Computed properties of PbTiH4 (R-3m)

PbTiH4 was modelled from SrTiH4 (R-3m; itself made from PuH2 by substitution) by replacing Sr by Pb.

We optimised the atoms and lattice with plane-wave PBEsol in our DFT code, keeping the symmetry. For comparison we relaxed it with the hybrid HSE06 (our DFT code), the machine-learned potential MACE-MPA-0 and the hybrid HISS (our DFT code).

Computing times, on virtual CPUs of a shared AMD EPYC server
Method | k-points | One run
PBEsol (our DFT code) | 11×11×11 | 20 s on 1 CPU
HSE06 (our DFT code) | 9×9×9 | 36 s on 4 CPUs
HISS (our DFT code) | 9×9×9 | 46 s on 4 CPUs
RPA@r2SCAN (VASP) | n/a | not given
MACE-MPA-0 | n/a | under 1 s on 1 CPU
PBEsol+DMFT (w2dynamics) | 14×14×14 | not given
One run is the wall time to compute the 6-atom cell from scratch, at fixed geometry with those k-points, plus any analysis of its bands, orbitals and charges, which differs between methods. The RPA's time for a cell covers about twenty starts of its program, on the primitive cell and several k-meshes, which count as one run. DMFT's k-points and times are for primitive cells, which can have fewer atoms, and one run covers its bands and all the iterations of its loop.

The cell's proportions changed by 27% as it relaxed. A machine-learned potential finds that this structure, once disturbed, distorts and gains at least 67 meV per atom. PBEsol: This metal's shear constants change too much with the k-mesh or smearing to give. HSE06 tends to make a metal's bands too wide and its moments too large, so a GGA is often nearer to measurement. HISS tends to make a metal's bands too wide and its moments too large, so a GGA is often nearer to measurement. HISS is a doubly range-separated hybrid on PBE, with exact exchange only at middle range. The density of states is a broadened average over interpolated bands, and can be 20% or more from the value at the Fermi level itself.

The crystal is trigonal (R-3m). Its primitive cell in extended XYZ format, in Å:
6
Lattice="1.6145 2.7964 0 -1.6145 2.7964 0 0 -1.8643 7.0366" pbc="T T T"
H 0 1.864 0.362
H 0 0 1.827
H 0 3.729 5.209
H 0 1.864 6.674
Ti 0 0 0
Pb 0 1.864 3.518

Property | PBEsol | HSE06 | MACE-MPA-0 | HISS
Formation energy (eV/atom) | 0.032 | 0.094 | 0.047 | n/a
Volume per atom (Å³) | 10.59 | 10.97 | 11.20 | 10.97
Density of states at E_F (states/eV per atom) | 0.31 | 0.22 | n/a | 0.21
Highest phonon at Γ (cm⁻¹) | 1450 | 1517 | 1368 | 1600

It has no band gap in PBEsol. It has none in HSE06 or HISS either. r2SCAN in our DFT code has no result, as it relaxes the crystal to another structure. Dynamical mean-field theory (PBEsol+DMFT in w2dynamics; U = 3.7 eV and J = 0.57 eV on Ti d) describes the paramagnet at 600 K. Such results depend on U and J. The paramagnet is a Fermi liquid. It has a mass enhancement of 1.2 and no large unscreened d moment.

At 0 K, PBEsol finds it unstable against strain. In PBEsol it is unstable against its elements. The RPA's numerical error is about 5 meV per atom in a crystal with a clear gap and 15 in one without, or at times three times that, so it doesn't resolve smaller differences. In RPA@r2SCAN (VASP), at the PBEsol geometry and so with some strain energy, this crystal's formation energy from the elements is 0.158 eV/atom.